Crystal record: CaLaRhPt (Amm2)

CaLaRhPt was modelled from CaLaIrNi (Amm2) by replacing Ir by Rh, then replacing Ni by Pt.

The geometry is from PBEsol (our DFT code, 420 eV cutoff) under symmetry constraints. Values from the hybrid HSE06 (our DFT code), the machine-learned potential MACE-MPA-0 and r2SCAN (our DFT code) follow a separate relaxation.

Computing times, on virtual CPUs of a shared Intel Xeon server
Method | k-points | One run
PBEsol (our DFT code) | 10×11×11 | 2 min on 1 CPU
mTASK (VASP) | 10×11×11 | not given
r2SCAN (our DFT code) | 10×11×11 | 1.7 min on 1 CPU
HSE06 (our DFT code) | 10×10×10 | 2 min on 8 CPUs
sX-LDA (VASP) | 4×4×4 | not given
MACE-MPA-0 | n/a | under 1 s on 1 CPU
PBEsol+DMFT (w2dynamics) | 10×8×10 | not given
One run is the wall time to compute the 4-atom cell from scratch, at fixed geometry with those k-points, plus any analysis of its bands, orbitals and charges, which differs between methods. Semilocal runs correct the energies, forces and stresses of sX-LDA (VASP) for a coarse k-mesh, and a single run's time leaves them out. DMFT's k-points and times are for primitive cells, which can have fewer atoms, and one run covers its bands and all the iterations of its loop.

The crystal is orthorhombic (Amm2). Its primitive cell in fractional coordinates:
a, b, c = 4.183, 5.802, 5.802 Å; α, β, γ = 39.7°, 90°, 90°
Ca 0 0.9983 0.9983
Pt 0.5 0.4384 0.4384
La 0.5 0.7166 0.7166
Rh 0 0.2758 0.2758

At 0 K, PBEsol finds no imaginary vibration at the zone centre.

Property | PBEsol | HSE06 | MACE-MPA-0 | r2SCAN
Formation energy (eV/atom) | −0.736 | −0.900 | −0.825 | −0.867
Volume per atom (Å³) | 22.49 | 23.36 | 23.74 | 23.27
Bulk modulus (GPa) | n/a | n/a | 71 | 76
Shear modulus (GPa) | n/a | n/a | 25 | 27
Debye temperature from elasticity (K) | n/a | n/a | 201 | 207
Highest TO phonon at Γ (cm⁻¹) | 191 | 186 | 174 | 185

It has no band gap in PBEsol. It has none in HSE06 or sX-LDA either. Dynamical mean-field theory (PBEsol+DMFT in w2dynamics; U = 4.5 eV and J = 0.67 eV on Rh d; no 4f states) describes the paramagnet at 600 K. Such results depend on U and J. The paramagnet is a Fermi liquid. It has a mass enhancement of 1.0 and no large unscreened d moment.